Relaxed structures from a DFT study of Ta on Ga's site in ZnInGaO4 (R3m)

They can include metastable forms and reference structures, such as a clean host or a free molecule. Learned potentials proposed many of the starting structures, and made any amorphous part.

A periodic cell (Ga8In9O36TaZn9, charge +2), relaxed in r2SCAN:
63
Lattice="-4.966 -8.6013 0 4.966 -8.6013 0 -1.6553 -4.7785 8.5883" pbc="T T T"
Zn -1.653 -14.329 0.007
Zn -4.957 -8.611 0.008
Zn 1.647 -8.612 0.006
Zn -0.011 -5.732 0.006
O 1.653 -12.423 0.525
O 1.654 -6.693 0.549
O 0.026 -15.28 0.576
O -1.636 -12.407 0.575
O -3.303 -9.566 0.557
O -0.009 -9.586 0.576
O 3.31 -9.59 0.578
O -1.675 -6.691 0.591
O -0.012 -3.811 0.591
O 0.006 -17.208 2.508
Ga -0.044 -15.326 2.523
O -1.661 -14.339 2.499
O 1.662 -14.324 2.522
Ga -1.706 -12.446 2.528
Ta 1.654 -12.424 2.52
O -3.306 -11.467 2.52
O 0.012 -11.477 2.514
O 3.304 -11.482 2.523
Ga -3.305 -9.562 2.514
Ga -0.008 -9.504 2.528
Ga 3.317 -9.504 2.523
O -1.655 -8.608 2.52
O 1.654 -8.596 2.502
Ga -1.601 -6.732 2.539
Ga 1.655 -6.691 2.516
O 0.009 -5.741 2.503
Ga 0.063 -3.851 2.539
O -1.664 -18.199 4.449
O 0.028 -15.265 4.448
O -3.316 -15.289 4.462
O -4.999 -12.418 4.469
O -1.616 -12.407 4.462
O 1.648 -12.422 4.499
O -3.307 -9.561 4.455
O 0.003 -9.603 4.461
O -1.681 -6.667 4.467
In 0.001 -17.204 5.489
In -1.658 -14.329 5.519
In -3.306 -11.464 5.521
In -1.657 -8.609 5.52
In 1.647 -8.604 5.518
In 1.651 -14.363 5.625
In 3.331 -11.454 5.625
In -0.002 -5.737 5.551
In -0.034 -11.45 5.661
O -1.647 -16.252 6.55
O -3.309 -13.366 6.59
O -0.005 -13.388 6.623
O -4.949 -10.49 6.587
O -1.69 -10.493 6.632
O 1.659 -10.506 6.623
O -3.321 -7.674 6.586
O -0.011 -7.658 6.59
O -1.667 -4.773 6.625
Zn -1.72 -16.212 8.471
Zn -4.95 -10.578 8.503
Zn -3.249 -7.632 8.502
Zn -3.314 -13.382 8.555
Zn -0.003 -7.649 8.555

A periodic cell (Ga24In25O100TaZn25, charge +2), relaxed in r2SCAN:
175
Lattice="-8.2766 -4.7785 8.5883 0 9.557 8.5883 -8.2766 4.7785 -8.5883" pbc="T T T"
Ga -9.928 3.823 -6.073
Ga -6.622 3.823 -6.073
O -8.275 4.777 -6.074
Ga -8.275 6.686 -6.073
O -9.938 3.818 -4.123
O -6.614 3.819 -4.123
O -8.276 6.697 -4.123
In -9.938 1.908 -3.063
In -6.614 1.908 -3.064
In -11.592 4.773 -3.064
In -8.276 4.778 -3.094
In -4.96 4.774 -3.064
In -9.929 7.652 -3.064
In -6.621 7.653 -3.064
In -13.245 1.908 -3.034
In -3.306 1.908 -3.034
In -8.275 10.517 -3.034
O -11.579 2.871 -1.975
O -8.276 2.87 -2.015
O -4.973 2.871 -1.975
O -9.928 5.732 -2.016
O -6.624 5.733 -2.015
O -8.276 8.592 -1.975
Zn -8.275 2.789 -0.099
Zn -10 5.773 -0.101
Zn -6.553 5.771 -0.099
Zn -11.589 2.865 -0.014
Zn -4.963 2.865 -0.014
Zn -8.276 8.604 -0.015
O -8.274 4.778 0.529
O -13.235 1.915 0.555
O -9.911 1.922 0.584
O -6.64 1.921 0.585
O -3.316 1.914 0.555
O -11.566 4.79 0.584
O -4.984 4.79 0.585
O -9.931 7.622 0.585
O -6.621 7.622 0.585
O -8.276 10.505 0.555
Ga -11.597 -0.965 2.524
Ga -8.275 -0.968 2.527
Ga -4.953 -0.965 2.524
O -13.243 -0.002 2.509
O -9.936 -0.021 2.512
O -6.613 -0.021 2.512
O -3.306 -0.002 2.51
Ga -13.258 1.901 2.52
Ga -9.988 1.854 2.537
Ga -6.562 1.854 2.538
Ga -3.292 1.901 2.521
O -14.898 2.865 2.508
O -11.595 2.861 2.51
O -8.274 2.881 2.522
O -4.955 2.861 2.509
O -1.651 2.865 2.51
Ga -14.909 4.772 2.524
Ga -11.661 4.756 2.538
Ta -8.274 4.777 2.514
Ga -4.887 4.756 2.538
Ga -1.64 4.772 2.524
O -13.26 5.738 2.512
O -9.916 5.725 2.522
O -6.632 5.725 2.523
O -3.288 5.738 2.512
Ga -13.25 7.65 2.527
Ga -9.949 7.721 2.538
Ga -6.6 7.722 2.537
Ga -3.299 7.65 2.527
O -11.599 8.615 2.512
O -8.275 8.611 2.511
O -4.95 8.615 2.512
Ga -11.587 10.525 2.524
Ga -8.275 10.531 2.52
Ga -4.963 10.526 2.524
O -9.93 11.47 2.508
O -6.619 11.47 2.509
O -11.585 -0.961 4.474
O -8.276 -0.954 4.472
O -4.967 -0.961 4.475
O -13.234 1.915 4.47
O -9.902 1.927 4.469
O -6.649 1.927 4.47
O -3.318 1.916 4.471
O -14.9 4.782 4.474
O -11.557 4.795 4.47
O -8.276 4.778 4.488
O -4.993 4.794 4.47
O -1.652 4.782 4.475
O -13.239 7.644 4.473
O -9.932 7.611 4.47
O -6.62 7.612 4.469
O -3.312 7.644 4.472
O -11.591 10.513 4.474
O -8.276 10.503 4.47
O -4.961 10.513 4.474
In -8.276 -2.871 5.547
In -9.932 -0.016 5.549
In -6.62 -0.016 5.55
In -11.591 2.864 5.546
In -4.962 2.864 5.548
In -14.9 8.602 5.546
In -11.599 8.609 5.55
In -8.276 8.605 5.546
In -4.952 8.609 5.55
In -1.652 8.603 5.547
In -8.275 2.832 5.646
In -13.255 5.74 5.55
In -6.59 5.749 5.646
In -3.297 5.74 5.55
In -9.96 5.75 5.649
O -9.931 -1.917 6.609
O -6.621 -1.917 6.609
O -8.276 0.926 6.626
O -11.582 0.956 6.603
O -4.968 0.955 6.603
O -13.24 3.825 6.604
O -9.933 3.82 6.619
O -6.618 3.821 6.62
O -3.311 3.824 6.603
O -14.901 6.692 6.609
O -11.612 6.704 6.626
O -8.275 6.692 6.619
O -4.94 6.704 6.626
O -1.65 6.692 6.609
O -13.247 9.558 6.609
O -9.933 9.553 6.603
O -6.619 9.552 6.603
O -3.306 9.559 6.609
Zn -9.929 -1.918 8.574
Zn -6.622 -1.918 8.574
Zn -8.275 0.936 8.6
Zn -11.576 0.956 8.571
Zn -4.974 0.955 8.571
Zn -13.236 3.83 8.572
Zn -9.934 3.818 8.607
Zn -6.615 3.819 8.607
Zn -3.314 3.83 8.572
Zn -14.901 6.694 8.574
Zn -11.602 6.698 8.601
Zn -8.274 6.694 8.607
Zn -4.948 6.698 8.6
Zn -1.65 6.694 8.574
Zn -9.935 9.548 8.572
Zn -6.616 9.547 8.571
Zn -13.248 9.558 8.574
Zn -3.304 9.558 8.574
O -8.276 -2.87 9.141
O -9.94 -0.008 9.144
O -6.611 -0.008 9.144
O -11.597 2.86 9.145
O -8.275 2.857 9.136
O -4.954 2.86 9.145
O -13.253 5.73 9.144
O -9.937 5.737 9.135
O -6.612 5.737 9.136
O -3.298 5.729 9.144
O -14.899 8.602 9.14
O -11.589 8.613 9.144
O -8.275 8.613 9.145
O -4.963 8.612 9.144
O -1.653 8.602 9.141
O -8.274 0.954 11.085
Ga -8.275 2.865 11.113
O -9.927 3.823 11.082
O -6.621 3.823 11.083
Ga -9.931 5.734 11.113
Ga -6.619 5.733 11.113
O -11.586 6.689 11.084
O -8.274 6.686 11.082
O -4.963 6.689 11.085
O -8.276 2.867 13.058
O -9.932 5.734 13.058
O -6.621 5.734 13.058
O -8.276 4.778 15.193
Zn -8.276 4.778 17.159

A periodic cell (Ga8In9O36TaZn9, charge +2), relaxed in HSE06:
63
Lattice="-4.966 -8.6013 0 4.966 -8.6013 0 -1.6553 -4.7785 8.5883" pbc="T T T"
Zn -4.958 -8.609 0.003
Zn 1.647 -8.606 0
Zn -0.01 -5.731 0
Zn 3.308 -5.729 0
O 1.652 -12.424 0.541
O 0.02 -15.281 0.584
O -1.639 -12.41 0.581
O -3.305 -9.563 0.565
O -0.006 -9.583 0.582
O 3.309 -9.584 0.585
O -1.675 -6.689 0.594
O 1.653 -6.691 0.553
O -0.014 -3.81 0.594
O 0.006 -17.208 2.514
Ga -0.047 -15.328 2.529
O -1.663 -14.34 2.506
O 1.659 -14.31 2.523
Ga -1.707 -12.448 2.532
Ta 1.654 -12.425 2.519
O -3.307 -11.47 2.527
O 0.023 -11.484 2.519
O 3.289 -11.487 2.524
Ga -3.305 -9.562 2.519
Ga -0.007 -9.503 2.532
Ga 3.317 -9.501 2.529
O -1.654 -8.607 2.527
O 1.654 -8.595 2.507
Ga -1.603 -6.73 2.54
Ga 1.654 -6.691 2.52
O 0.009 -5.741 2.507
Ga 0.059 -3.851 2.54
O -1.661 -18.196 4.453
O -3.314 -15.291 4.466
O 0.028 -15.271 4.453
O -4.995 -12.419 4.468
O -1.618 -12.41 4.464
O 1.651 -12.424 4.483
O -3.307 -9.562 4.462
O 0.004 -9.6 4.464
O -1.677 -6.67 4.467
In 0.003 -17.206 5.493
In -1.657 -14.33 5.515
In -3.305 -11.469 5.518
In -1.654 -8.609 5.518
In 1.648 -8.605 5.515
In 0.001 -5.737 5.545
In 1.654 -14.361 5.614
In -0.03 -11.453 5.648
In 3.331 -11.457 5.614
O -1.648 -16.252 6.547
O -3.308 -13.369 6.585
O -0.001 -13.388 6.607
O -4.951 -10.497 6.581
O -1.684 -10.497 6.617
O 1.66 -10.51 6.607
O -3.318 -7.668 6.581
O -0.009 -7.655 6.585
O -1.665 -4.774 6.611
Zn -1.723 -16.211 8.475
Zn -4.956 -10.582 8.505
Zn -3.249 -7.624 8.505
Zn -3.315 -13.382 8.558
Zn -0.003 -7.646 8.558

A periodic cell (Ga8In9O36TaZn9, charge +1, net moment 1 μB), relaxed in HSE06:
63
Lattice="-4.966 -8.6013 0 4.966 -8.6013 0 -1.6553 -4.7785 8.5883" pbc="T T T"
Zn -1.657 -14.33 0.001
Zn -4.958 -8.61 0.001
Zn 1.647 -8.607 0
Zn -0.012 -5.73 0.002
O 1.652 -12.425 0.545
O 1.652 -6.692 0.549
O 0.022 -15.281 0.579
O -1.635 -12.409 0.579
O -3.304 -9.564 0.559
O -0.006 -9.587 0.58
O 3.31 -9.586 0.58
O -1.678 -6.69 0.591
O -0.014 -3.808 0.591
O 0.006 -17.208 2.512
Ga -0.049 -15.327 2.526
O -1.665 -14.34 2.502
O 1.656 -14.31 2.525
Ga -1.708 -12.448 2.53
Ta 1.656 -12.427 2.52
O -3.307 -11.468 2.523
O 0.027 -11.486 2.519
O 3.287 -11.485 2.526
Ga -3.305 -9.562 2.516
Ga -0.007 -9.502 2.53
Ga 3.316 -9.499 2.526
O -1.655 -8.607 2.523
O 1.653 -8.593 2.503
Ga -1.604 -6.73 2.538
Ga 1.651 -6.689 2.518
O 0.006 -5.739 2.502
Ga 0.059 -3.85 2.538
O -1.662 -18.195 4.451
O -3.315 -15.29 4.466
O 0.027 -15.27 4.451
O -4.995 -12.418 4.467
O -1.618 -12.41 4.463
O 1.65 -12.423 4.481
O -3.305 -9.562 4.457
O 0.005 -9.6 4.463
O -1.677 -6.67 4.466
In 0.005 -17.208 5.494
In -1.657 -14.331 5.524
In -3.305 -11.464 5.526
In -1.657 -8.61 5.525
In 1.649 -8.604 5.524
In 1.654 -14.369 5.624
In 3.337 -11.452 5.624
In 0 -5.737 5.554
In -0.035 -11.45 5.659
O -1.644 -16.255 6.548
O -3.307 -13.368 6.585
O 0.002 -13.387 6.61
O -4.948 -10.493 6.584
O -1.686 -10.496 6.623
O 1.661 -10.513 6.61
O -3.32 -7.673 6.583
O -0.009 -7.657 6.585
O -1.668 -4.772 6.612
Zn -1.718 -16.214 8.472
Zn -4.956 -10.58 8.502
Zn -3.251 -7.626 8.502
Zn -3.313 -13.383 8.557
Zn -0.002 -7.647 8.557

A periodic cell (Ga8In9O36TaZn9, charge +2), relaxed in DD-RSH-CAM:
63
Lattice="-4.966 -8.6013 0 4.966 -8.6013 0 -1.6553 -4.7785 8.5883" pbc="T T T"
Zn -1.658 -14.332 0.003
Zn -4.958 -8.609 0.006
Zn 1.649 -8.605 0.003
Zn -0.009 -5.732 0.004
O 0.02 -15.282 0.595
O -1.639 -12.41 0.591
O 1.653 -12.425 0.555
O -3.306 -9.563 0.577
O -0.006 -9.581 0.592
O 3.31 -9.583 0.595
O -1.675 -6.689 0.603
O 1.653 -6.692 0.565
O -0.013 -3.81 0.603
O 0.004 -17.207 2.514
Ga -0.049 -15.329 2.532
O -1.663 -14.34 2.506
O 1.658 -14.306 2.521
Ga -1.709 -12.449 2.534
Ta 1.654 -12.425 2.523
O -3.307 -11.471 2.527
O 0.026 -11.486 2.518
O 3.285 -11.488 2.522
Ga -3.305 -9.562 2.524
Ga -0.007 -9.501 2.534
Ga 3.317 -9.499 2.532
O -1.653 -8.606 2.527
O 1.654 -8.595 2.507
Ga -1.602 -6.73 2.541
Ga 1.654 -6.691 2.524
O 0.009 -5.741 2.507
Ga 0.06 -3.852 2.542
O -1.66 -18.193 4.452
O -3.313 -15.292 4.466
O 0.026 -15.273 4.452
O -4.993 -12.418 4.465
O -1.621 -12.412 4.462
O 1.652 -12.425 4.478
O -3.307 -9.561 4.463
O 0.004 -9.597 4.462
O -1.676 -6.672 4.464
In 0.003 -17.206 5.492
In -1.657 -14.33 5.511
In -3.305 -11.469 5.515
In -1.654 -8.609 5.514
In 1.648 -8.605 5.511
In 0.001 -5.737 5.538
In 1.654 -14.364 5.607
In -0.032 -11.452 5.639
In 3.333 -11.456 5.607
O -1.65 -16.252 6.54
O -3.309 -13.37 6.574
O 0.002 -13.385 6.595
O -4.953 -10.5 6.573
O -1.682 -10.498 6.606
O 1.659 -10.513 6.595
O -3.316 -7.665 6.573
O -0.009 -7.654 6.574
O -1.666 -4.773 6.599
Zn -1.723 -16.211 8.48
Zn -4.957 -10.583 8.509
Zn -3.249 -7.623 8.509
Zn -3.316 -13.382 8.563
Zn -0.003 -7.644 8.563

A periodic cell (Ga8In9O36TaZn9, charge +1, net moment 1 μB), relaxed in DD-RSH-CAM:
63
Lattice="-4.966 -8.6013 0 4.966 -8.6013 0 -1.6553 -4.7785 8.5883" pbc="T T T"
Zn -4.958 -8.609 0.004
Zn 1.649 -8.604 0.001
Zn -0.009 -5.732 0.003
Zn 3.308 -5.731 0.002
O 0.02 -15.283 0.593
O -1.639 -12.411 0.591
O 1.654 -12.426 0.552
O -3.306 -9.563 0.576
O -0.005 -9.582 0.591
O 3.311 -9.582 0.593
O -1.675 -6.69 0.601
O 1.653 -6.691 0.563
O -0.012 -3.81 0.601
O 0.004 -17.207 2.513
Ga -0.053 -15.329 2.533
O -1.666 -14.341 2.503
O 1.654 -14.305 2.517
Ga -1.711 -12.451 2.535
Ta 1.657 -12.426 2.522
O -3.308 -11.469 2.523
O 0.029 -11.487 2.515
O 3.282 -11.486 2.518
Ga -3.307 -9.561 2.526
Ga -0.006 -9.498 2.535
Ga 3.315 -9.495 2.533
O -1.655 -8.606 2.523
O 1.653 -8.592 2.503
Ga -1.602 -6.73 2.541
Ga 1.653 -6.69 2.525
O 0.009 -5.741 2.502
Ga 0.06 -3.852 2.541
O -1.66 -18.192 4.453
O -3.314 -15.291 4.468
O 0.025 -15.273 4.453
O -4.994 -12.417 4.464
O -1.621 -12.411 4.461
O 1.651 -12.424 4.47
O -3.307 -9.562 4.466
O 0.003 -9.597 4.461
O -1.677 -6.673 4.464
In 0.001 -17.205 5.494
In -1.657 -14.33 5.517
In -3.305 -11.473 5.519
In -1.65 -8.607 5.519
In 1.648 -8.605 5.517
In 0.001 -5.736 5.542
In 1.655 -14.36 5.609
In -0.028 -11.454 5.642
In 3.33 -11.459 5.609
O -1.648 -16.253 6.545
O -3.308 -13.372 6.578
O 0.003 -13.386 6.596
O -4.952 -10.501 6.575
O -1.681 -10.5 6.607
O 1.661 -10.515 6.597
O -3.315 -7.666 6.575
O -0.007 -7.654 6.578
O -1.665 -4.775 6.6
Zn -1.721 -16.211 8.481
Zn -4.957 -10.585 8.507
Zn -3.246 -7.621 8.507
Zn -3.316 -13.384 8.564
Zn -0.002 -7.643 8.563
